Computed properties of BaCaB2O5 (C2)

BaCaB2O5 was built from BaMgB2O5 (C2; itself a constructed crystal) by replacing Mg by Ca.

We optimised the atoms and lattice with plane-wave r2SCAN in our DFT code, keeping the symmetry. We then ran the hybrid HSE06 (our DFT code) on the result. For comparison we relaxed it with PBEsol (our DFT code).

Computing times, on virtual CPUs of a shared AMD EPYC server
Method | k-points | One run
r2SCAN (our DFT code) | 5×5×7 | 62 s on 1 CPU
PBEsol (our DFT code) | 5×5×7 | 38 s on 1 CPU
SCAN+rVV10 (VASP) | 5×5×7 | not given
HSE06 (our DFT code) | 3×3×4 | 46 s on 1 CPU
sX-LDA (VASP) | 3×3×4 | not given
HSE06+BSE (VASP) | 5×5×7 | not given
One run is the wall time to compute the 9-atom cell from scratch, at fixed geometry with those k-points, plus any analysis of its bands, orbitals and charges, which differs between methods. The time of a method with +BSE in its name includes its semilocal bands and screening, but not the run whose gap it borrows.

The cell's proportions changed by 22% as it relaxed. A machine-learned potential finds that this structure, once disturbed, distorts and gains at least 29 meV per atom.

data_BaCaB2O5
_symmetry_space_group_name_H-M 'C2'
_symmetry_Int_Tables_number 5
_cell_length_a 6.871
_cell_length_b 9.368
_cell_length_c 3.788
_cell_angle_alpha 90
_cell_angle_beta 92.06
_cell_angle_gamma 90
loop_
_atom_site_label
_atom_site_fract_x
_atom_site_fract_y
_atom_site_fract_z
B1 0.1721 0.3012 0.6416
O1 0 0.2334 0.5
O2 0.2117 0.7207 0.1377
O3 0.218 0.4351 0.5365
Ca1 0 0.6141 0.5
Ba1 0 0.0061 0

Ca has 4 O at 2.25 to 2.27 Å.

Property | r2SCAN | HSE06 | PBEsol
Band gap (eV) | 5.01 | 6.15 | 4.45
Formation energy (eV/atom) | −2.965 | n/a | −2.808
Volume per atom (Å³) | 13.54 | n/a | 13.33
Harmonic-mean electron mass (m_e) | 0.642 | n/a | 0.617
Mean electronic permittivity | 2.89 | n/a | 3.10
Highest TO phonon at Γ (cm⁻¹) | 1344 | n/a | 1325

In r2SCAN the gap is indirect; the valence edge is mainly O p; the conduction edge is mainly Ca s and O s. Excitons were added by the Bethe-Salpeter equation (HSE06+BSE, in VASP), on PBEsol bands moved rigidly to the gap of HSE06. In tests, such excitons' binding energies lay up to 35% above those of published calculations. The ions are held still. In a polar crystal their screening weakens the real binding, at times severalfold if it is well under 1 eV. The equation's k-mesh and limited bands can put its refractive index 5% off, or 10% near the absorption edge. HSE06's gap is often 1 to 3 eV too narrow in a wide-gap crystal, and about 1 eV in a thin film, which puts the excitons too low by as much, and an index up to 15% too high. In HSE06+BSE, the lowest direct exciton's binding energy is 1.09 eV, the lowest bright exciton's energy is 5.61 eV and the mean refractive index at 589 nm is 1.80. The binding energy counts from the smallest direct gap, and that exciton is dark or weak. The cohesive energies that follow leave out zero-point motion and spin-orbit coupling. Auxiliary-field quantum Monte Carlo (AFQMC, in our DFT code with VASP) gives a cohesive energy of 6.26 ± 0.10 eV/atom at the r2SCAN geometry, while PBEsol gives 6.63, r2SCAN gives 6.35, Hartree-Fock gives 4.51 and the RPA on Hartree-Fock's orbitals gives 5.96.

A sample of this composition has been made, with a cell that fits P21/c (Sójka et al., 2023).

At 0 K, r2SCAN finds it unstable, with imaginary vibration at the zone centre (down to 32i cm⁻¹).